YIn2AlN4 (I4/mmm)

This crystal was derived from YSc2GaN4 (I4/mmm; itself made from YSc3N4 by substitution) by replacing Sc by In, then replacing Ga by Al.

Method
Structure relaxed by PBE in a DFT program. Also run on that structure: the hybrid HSE06 and r2SCAN. Relaxed separately: the machine-learned potential PET-OMAD-S.

Computing times, on virtual CPUs of a shared Intel Xeon (Granite Rapids) server
Method | k-points | One run
PBE | 10×10×10 | 71 s on 1 CPU
r2SCAN | 10×10×10 | 1.7 min on 1 CPU
HSE06 | 6×6×6 | 1.9 min on 2 CPUs
PET-OMAD-S | n/a | under 1 s on 1 CPU
One run is the wall time to compute the 8-atom cell from scratch, at fixed geometry with those k-points, plus any analysis of its bands, orbitals and charges, which differs between methods.

A machine-learned potential finds that this structure, once disturbed, distorts and gains at least 94 meV per atom.

Structure
data_YIn2AlN4
_symmetry_space_group_name_H-M 'I4/mmm'
_symmetry_Int_Tables_number 139
_cell_length_a 4.732
_cell_length_b 4.732
_cell_length_c 8.946
_cell_angle_alpha 90
_cell_angle_beta 90
_cell_angle_gamma 90
loop_
_atom_site_label
_atom_site_fract_x
_atom_site_fract_y
_atom_site_fract_z
N1 0 0.5 0
N2 0 0 0.277
In1 0 0.5 0.25
Al1 0 0 0.5
Y1 0 0 0

Y has 6 N at 2.37 to 2.48 Å; Al has 6 N at 2.00 to 2.37 Å; In has 6 N at 2.24 to 2.38 Å.

Properties
Property | Method and value
Band gap (eV) | PBE gives 0.12, HSE06 gives 1.03, r2SCAN gives 0.53
Formation energy (eV/atom) | PBE gives −0.414, PET-OMAD-S gives −0.607
Volume per atom (Å³) | PBE gives 12.52, PET-OMAD-S gives 12.12
Bulk modulus (GPa) | PBE gives 166, PET-OMAD-S gives 176
Harmonic-mean electron mass (m_e) | r2SCAN gives 0.108
Harmonic-mean hole mass (m_e) | r2SCAN gives 0.55

Stability
At 0 K, PBE finds it unstable, with imaginary vibration at the zone centre (down to 296i cm⁻¹).